Relaxed structures: InAlPSb

One point defect at a time was put into InAlPSb: Al vacancy; In vacancy; Sb-on-In antisite. The perfect cell has 32 atoms. Its lattice was held, and the atoms relaxed.

A neutral Al vacancy in InAlPSb (Pmc21), 32-atom cell, relaxed in r2SCAN:
31
Lattice="0 7.3677 -7.0278 0 -7.3677 -7.0278 -8.3877 0 -7.0278" pbc="T T T"
In -8.372 -2.719 -17.745
Al -6.379 1.419 -17.395
Sb -6.303 -1.147 -16.583
In -8.34 -4.774 -14.314
In -4.242 2.594 -14.314
Al -2.097 -1.339 -14.018
Al -6.296 -1.391 -13.916
P -4.172 -2.43 -13.293
Sb -2.097 1.173 -13.102
Sb -6.298 -6.232 -13.037
Sb -6.284 1.135 -13.037
In -4.209 -2.719 -10.718
In -4.07 4.854 -10.67
Al -2.097 1.345 -10.435
Al -6.203 1.419 -10.367
P -4.275 -5.069 -9.795
P -8.307 2.298 -9.795
P -4.108 2.446 -9.727
P -0.086 2.446 -9.727
Sb -2.097 -1.197 -9.579
Sb -6.278 -1.147 -9.555
In -4.074 2.504 -7.141
In -0.12 2.504 -7.141
Al -6.285 -1.391 -6.889
Al -2.097 -1.292 -6.895
P -0.022 4.937 -6.265
P -4.179 -2.42 -6.236
P -0.015 -2.42 -6.236
Sb -2.097 1.1 -5.689
In -0.124 -2.514 -3.642
Sb -2.097 -0.722 -2.641

A neutral Al vacancy in InAlPSb (Pmc21), 32-atom cell, relaxed in PBEsol:
31
Lattice="0 7.3247 -6.9912 0 -7.3247 -6.9912 -8.3641 0 -6.9912" pbc="T T T"
In -8.356 -2.725 -17.654
Al -6.358 1.416 -17.297
Sb -6.29 -1.154 -16.504
In -8.322 -4.749 -14.258
In -4.224 2.576 -14.258
Al -2.091 -1.328 -13.96
Al -6.281 -1.391 -13.839
P -4.154 -2.42 -13.225
Sb -6.282 -6.19 -12.974
Sb -6.264 1.135 -12.974
Sb -2.091 1.169 -13.033
In -4.191 -2.725 -10.663
In -4.029 4.847 -10.611
Al -2.091 1.341 -10.374
Al -6.188 1.416 -10.306
P -4.204 -5.094 -9.774
P -8.342 2.23 -9.774
P -4.094 2.449 -9.669
P -0.088 2.449 -9.669
Sb -6.256 -1.154 -9.513
Sb -2.091 -1.194 -9.524
In -4.045 2.482 -7.096
In -0.137 2.482 -7.096
Al -6.266 -1.391 -6.847
Al -2.091 -1.265 -6.844
P -4.161 -2.412 -6.205
P -0.022 -2.412 -6.205
P -0.028 4.904 -6.233
Sb -2.091 1.103 -5.581
In -0.153 -2.478 -3.62
Sb -2.091 -0.615 -2.649

A neutral In vacancy in InAlPSb (Pmc21), 32-atom cell, relaxed in r2SCAN:
31
Lattice="0 7.3677 -7.0278 0 -7.3677 -7.0278 -8.3877 0 -7.0278" pbc="T T T"
Al -6.358 1.374 -17.447
Sb -6.331 -1.149 -16.563
In -3.942 2.597 -14.245
Al -6.374 -1.384 -13.883
Al -2.042 -1.354 -13.894
P -4.211 -2.372 -13.271
Sb -6.828 -6.144 -13.102
Sb -6.117 1.157 -13.102
Sb -1.56 1.224 -13.102
In 0 -2.731 -10.682
In -4.191 -2.58 -10.705
In -4.196 4.788 -10.705
Al -6.369 1.402 -10.451
Al -2.03 1.374 -10.42
P -4.177 -4.978 -9.798
P -4.21 2.39 -9.798
P 0 2.467 -9.683
Sb -6.286 -1.117 -9.526
Sb -2.057 -1.149 -9.535
Sb -2.102 6.251 -9.526
In -4.445 2.597 -7.217
In 0 2.502 -7.122
Al -6.345 -1.354 -6.867
Al -2.013 -1.384 -6.856
P 0 -2.518 -6.25
P -4.176 -2.372 -6.244
P 0 4.893 -6.221
Sb -2.271 1.157 -6.075
In 0 -2.537 -3.73
Al -2.019 1.402 -3.423
P 0 2.364 -2.599

A neutral In vacancy in InAlPSb (Pmc21), 32-atom cell, relaxed in PBEsol:
31
Lattice="0 7.3247 -6.9912 0 -7.3247 -6.9912 -8.3641 0 -6.9912" pbc="T T T"
Al -6.339 1.375 -17.372
Sb -6.317 -1.14 -16.478
In -3.946 2.583 -14.177
Al -6.371 -1.4 -13.805
Al -2.037 -1.331 -13.812
P -4.198 -2.356 -13.206
Sb -6.817 -6.072 -13.058
Sb -1.547 1.253 -13.058
Sb -6.108 1.139 -13.028
In -4.177 -2.562 -10.652
In -4.187 4.762 -10.652
In 0 -2.723 -10.626
Al -6.367 1.408 -10.383
Al -2.025 1.375 -10.38
P -4.164 -4.95 -9.751
P -4.2 2.375 -9.751
P 0 2.458 -9.634
Sb -6.272 -1.111 -9.479
Sb -2.047 -1.14 -9.486
Sb -2.092 6.214 -9.479
In -4.418 2.583 -7.185
In 0 2.487 -7.09
Al -1.993 -1.4 -6.814
Al -6.328 -1.331 -6.821
P 0 -2.605 -6.243
P -4.166 -2.356 -6.214
P 0 4.864 -6.183
Sb -2.256 1.139 -6.037
In 0 -2.525 -3.726
Al -1.997 1.408 -3.391
P 0 2.368 -2.498

A neutral Sb-on-In antisite in InAlPSb (Pmc21), 32-atom cell, relaxed in r2SCAN:
32
Lattice="0 7.3677 -7.0278 0 -7.3677 -7.0278 -8.3877 0 -7.0278" pbc="T T T"
Al -6.309 1.356 -17.382
Sb -6.317 -1.189 -16.578
In -4.13 2.583 -14.234
Al -6.295 -1.351 -13.915
Al -2.101 -1.384 -13.918
P -4.208 -2.407 -13.259
Sb -6.224 1.161 -13.127
Sb -6.306 -6.245 -13.011
Sb -2.082 1.123 -13.011
In -4.192 -2.575 -10.691
In 0 -2.624 -10.729
In -4.195 4.793 -10.691
Al -6.266 1.333 -10.495
Al -2.079 1.356 -10.355
P -4.185 -4.969 -9.771
P -4.202 2.399 -9.771
P 0 2.433 -9.725
Sb -2.071 -1.189 -9.55
Sb -6.244 -1.131 -9.518
Sb -2.144 6.237 -9.518
Sb 0 -4.707 -7.215
In -4.258 2.583 -7.206
In 0 2.541 -7.148
Al -6.287 -1.384 -6.89
Al -2.093 -1.351 -6.887
P 0 4.951 -6.26
P -4.18 -2.407 -6.231
P 0 -2.229 -6.06
Sb -2.163 1.161 -6.099
In 0 -2.5 -3.538
Al -2.122 1.333 -3.467
P 0 2.3 -2.973

A neutral Sb-on-In antisite in InAlPSb (Pmc21), 32-atom cell, relaxed in PBEsol:
32
Lattice="0 7.3247 -6.9912 0 -7.3247 -6.9912 -8.3641 0 -6.9912" pbc="T T T"
Al -6.291 1.358 -17.283
Sb -6.3 -1.181 -16.497
In -4.112 2.562 -14.162
Al -6.276 -1.353 -13.843
Al -2.097 -1.387 -13.838
P -4.198 -2.4 -13.192
Sb -6.208 1.154 -13.06
Sb -6.286 -6.216 -12.937
Sb -2.078 1.109 -12.937
In 0 -2.602 -10.681
In -4.182 -2.554 -10.641
In -4.183 4.771 -10.641
Al -6.243 1.336 -10.435
Al -2.073 1.358 -10.292
P -4.175 -4.931 -9.72
P -4.189 2.394 -9.72
P 0 2.429 -9.675
Sb -2.064 -1.181 -9.505
Sb -6.226 -1.121 -9.468
Sb -2.139 6.203 -9.468
Sb 0 -4.686 -7.183
In -4.252 2.562 -7.17
In 0 2.523 -7.115
Al -2.088 -1.353 -6.852
Al -6.268 -1.387 -6.847
P -4.166 -2.4 -6.201
P 0 4.916 -6.23
Sb -2.156 1.154 -6.069
P 0 -2.235 -6.041
In 0 -2.479 -3.525
Al -2.121 1.336 -3.443
P 0 2.3 -2.938
